Relaxed structures: La2CuO4

In La2CuO4, every La atom was replaced by Ce or Lu. Each began in the structure of La2CuO4, and the atoms and the lattice relaxed within its symmetry.

Ce2CuO4 (Cmce), spin-polarized, unstable to distortion according to a learned potential, relaxed in r2SCAN:
{"group": "Cmce", "cell": {"a": 5.316, "b": 12.496, "c": 5.672}, "sites": [["Ce", "8f", 0, 0.136, 0.5193], ["Cu", "4a", 0, 0, 0], ["O", "8e", 0.25, 0.0187, 0.25], ["O", "8f", 0, 0.1937, 0.9084]]}

Lu2CuO4 (Cmce), unstable to distortion according to a learned potential, relaxed in r2SCAN:
{"group": "Cmce", "cell": {"a": 5.04, "b": 11.85, "c": 5.488}, "sites": [["Cu", "4a", 0, 0, 0], ["Lu", "8f", 0, 0.1422, 0.5177], ["O", "8e", 0.25, 0.0337, 0.25], ["O", "8f", 0, 0.1911, 0.897]]}

Lu2CuO4 (Cmce), unstable to distortion according to a learned potential, relaxed in HSE06:
{"group": "Cmce", "cell": {"a": 5.061, "b": 11.904, "c": 5.487}, "sites": [["Cu", "4a", 0, 0, 0], ["Lu", "8f", 0, 0.1423, 0.5178], ["O", "8e", 0.25, 0.0327, 0.25], ["O", "8f", 0, 0.1916, 0.8964]]}

Lu2CuO4 (Cmce), held on the lattice of La2CuO4, relaxed in PBEsol:
{"group": "Cmce", "cell": {"a": 5.258, "b": 13.022, "c": 5.455}, "sites": [["Cu", "4a", 0, 0, 0], ["Lu", "8f", 0, 0.1521, 0.4969], ["O", "8e", 0.25, 0.051, 0.25], ["O", "8f", 0, 0.1935, 0.8834]]}

Lu2CuO4 (Cmce), held on the lattice of La2CuO4, relaxed in r2SCAN:
{"group": "Cmce", "cell": {"a": 5.309, "b": 13.164, "c": 5.455}, "sites": [["Cu", "4a", 0, 0, 0], ["Lu", "8f", 0, 0.1526, 0.4947], ["O", "8e", 0.25, 0.0513, 0.25], ["O", "8f", 0, 0.1941, 0.8816]]}

Lu2CuO4 (Cmce), held on the lattice of La2CuO4, relaxed in HSE06:
{"group": "Cmce", "cell": {"a": 5.296, "b": 13.094, "c": 5.496}, "sites": [["Cu", "4a", 0, 0, 0], ["Lu", "8f", 0, 0.152, 0.4959], ["O", "8e", 0.25, 0.0497, 0.25], ["O", "8f", 0, 0.1943, 0.8799]]}
